Computed properties of Sc4Se (Cmce)

This crystal was derived from Sc4O (Cmce) by replacing O by Se.

Structure relaxed by r2SCAN in the program VASP. Relaxed separately: PBEsol (VASP), the machine-learned potential SevenNet-0 and TM (VASP).

Computing times, on virtual CPUs of a shared Intel Xeon server
Method | k-points | One run
r2SCAN (VASP) | 5×5×6 | 2.9 min on 4 CPUs
PBEsol (VASP) | 5×5×6 | 3.2 min on 2 CPUs
r2SCAN+rVV10 (VASP) | 5×5×6 | 6.6 min on 4 CPUs
TM (VASP) | 5×5×6 | 90 s on 12 CPUs
SevenNet-0 | n/a | under 1 s on 1 CPU
One run is the wall time to compute the 10-atom cell from scratch, at fixed geometry with those k-points, plus any analysis of its bands, orbitals and charges, which differs between methods.

TM is Tao and Mo's meta-GGA, which comes from an expansion of the density matrix. The density of states is a broadened average over interpolated bands, and can be 20% or more from the value at the Fermi level itself.

data_Sc4Se
_symmetry_space_group_name_H-M 'Cmce'
_symmetry_Int_Tables_number 64
_cell_length_a 6.972
_cell_length_b 12.793
_cell_length_c 5.534
_cell_angle_alpha 90
_cell_angle_beta 90
_cell_angle_gamma 90
loop_
_atom_site_label
_atom_site_fract_x
_atom_site_fract_y
_atom_site_fract_z
Se1 0 0 0
Sc1 0.25 0.3906 0.25
Sc2 0 0.1797 0.2492

Property | Method and value
Formation energy (eV/atom) | r2SCAN gives −0.581, PBEsol gives −0.516, SevenNet-0 gives −0.618, TM gives −0.508
Volume per atom (Å³) | r2SCAN gives 24.68, PBEsol gives 23.63, SevenNet-0 gives 24.13, TM gives 24.14
Bulk modulus (GPa) | SevenNet-0 gives 64
Density of states at E_F (states/eV per atom) | r2SCAN gives 1.19, PBEsol gives 1.43, TM gives 1.35

It has no band gap in r2SCAN, and the states at the Fermi level are mainly Sc d.

At 0 K, SevenNet-0 finds a vibration that is very soft or unstable.